Relaxed structures: SnGeS4

In SnGeS4, one Ge atom in 5 was replaced by In, Sb or Bi. All runs used one cell of 30 atoms, in which the atoms and the lattice relaxed.

In substituting for Ge in SnGeS4 (I-4), 1 in 5, spin-polarized, relaxed in PBEsol (VASP):
{"group": "I-4", "cell": {"a": 12.456, "c": 9.751}, "sites": [["Ge", "8g", 0.0999, 0.3014, 0.5044], ["In", "2a", 0, 0, 0], ["S", "8g", 0.0456, 0.64, 0.3957], ["S", "8g", 0.0486, 0.1576, 0.6229], ["S", "8g", 0.0598, 0.6583, 0.8725], ["S", "8g", 0.0604, 0.1581, 0.1307], ["S", "8g", 0.2388, 0.248, 0.378], ["Sn", "2d", 0, 0.5, 0.75], ["Sn", "8g", 0.0962, 0.7926, 0.2558]]}

Sb substituting for Ge in SnGeS4 (I-4), 1 in 5, spin-polarized, relaxed in PBEsol (VASP):
{"group": "I-4", "cell": {"a": 12.794, "c": 9.568}, "sites": [["Ge", "8g", 0.1001, 0.3027, 0.5049], ["S", "8g", 0.0436, 0.6418, 0.3971], ["S", "8g", 0.0534, 0.1592, 0.6213], ["S", "8g", 0.056, 0.1576, 0.1356], ["S", "8g", 0.0606, 0.6543, 0.8719], ["S", "8g", 0.2364, 0.2519, 0.3774], ["Sb", "2a", 0, 0, 0], ["Sn", "2d", 0, 0.5, 0.75], ["Sn", "8g", 0.0987, 0.7906, 0.2598]]}

Bi substituting for Ge in SnGeS4 (I-4), 1 in 5, spin-polarized, relaxed in PBEsol (VASP):
{"group": "I-4", "cell": {"a": 12.711, "c": 9.708}, "sites": [["Bi", "2a", 0, 0, 0], ["Ge", "8g", 0.1014, 0.3047, 0.5056], ["S", "8g", 0.0442, 0.6391, 0.4017], ["S", "8g", 0.0549, 0.1594, 0.6187], ["S", "8g", 0.0592, 0.6561, 0.8701], ["S", "8g", 0.0611, 0.1599, 0.1462], ["S", "8g", 0.2374, 0.255, 0.3766], ["Sn", "2d", 0, 0.5, 0.75], ["Sn", "8g", 0.0961, 0.7888, 0.2641]]}
